Computed properties of SnC5Si2 (P3m1)

This crystal was built from SnGe5Si2 (P3m1; itself made from Ge by substitution) by replacing Ge by C.

VASP relaxed the cell in PBE, with PBE PAW potentials (C, Si, Sn_d), a 520 eV cutoff, Gaussian smearing of 0.1 eV. A copy was also relaxed with the machine-learned potential PET-OMat-S.

Computing times, on virtual CPUs of a shared Intel Xeon (Granite Rapids) server
Method | k-points | One run
PBE (VASP) | 12×12×3 | not given
r2SCAN+SOC (our DFT code) | 12×12×3 | 2 min on 2 CPUs
PET-OMat-S | n/a | under 1 s on 1 CPU
One run is the wall time to compute the 8-atom cell from scratch, at fixed geometry with those k-points, plus any analysis of its bands, orbitals and charges, which differs between methods.

A machine-learned potential finds that this structure, once disturbed, distorts and gains at least 236 meV per atom. The density of states is a broadened average over interpolated bands, and can be 20% or more from the value at the Fermi level itself. The formation energy's elemental references include diamond-cubic C.

The crystal is trigonal (P3m1). Its primitive cell in JSON:
{"lattice_angstrom": [[3.1091, 0.0, 0.0], [-1.5545, 2.6926, 0.0], [0.0, 0.0, 10.5998]], "species": ["Si", "Si", "C", "C", "C", "C", "C", "Sn"], "fractional": [[0.0, 0.0, 0.3939], [0.0, 0.0, 0.6186], [0.0, 0.0, 0.8787], [0.3333, 0.6667, 0.3299], [0.6667, 0.3333, 0.6817], [0.6667, 0.3333, 0.8288], [0.3333, 0.6667, 0.1834], [0.0, 0.0, 0.0851]]}

Property | PBE | PET-OMat-S
Formation energy (eV/atom) | 0.821 | 0.807
Volume per atom (Å³) | 11.09 | 11.00
Bulk modulus (GPa) | n/a | 165
Density of states at E_F (states/eV per atom) | 0.12 | n/a

It has no band gap in PBE, and the states at the Fermi level are mainly C p and C s. The tight-binding model GFN1-xTB disagrees on the bulk modulus, giving 211 GPa.

At 0 K, PBE in our DFT code finds no imaginary vibration at the zone centre, though PET-OMat-S finds it unstable, with imaginary vibration in a supercell of 32 atoms (down to 132i cm⁻¹). In PBE it is unstable against its elements.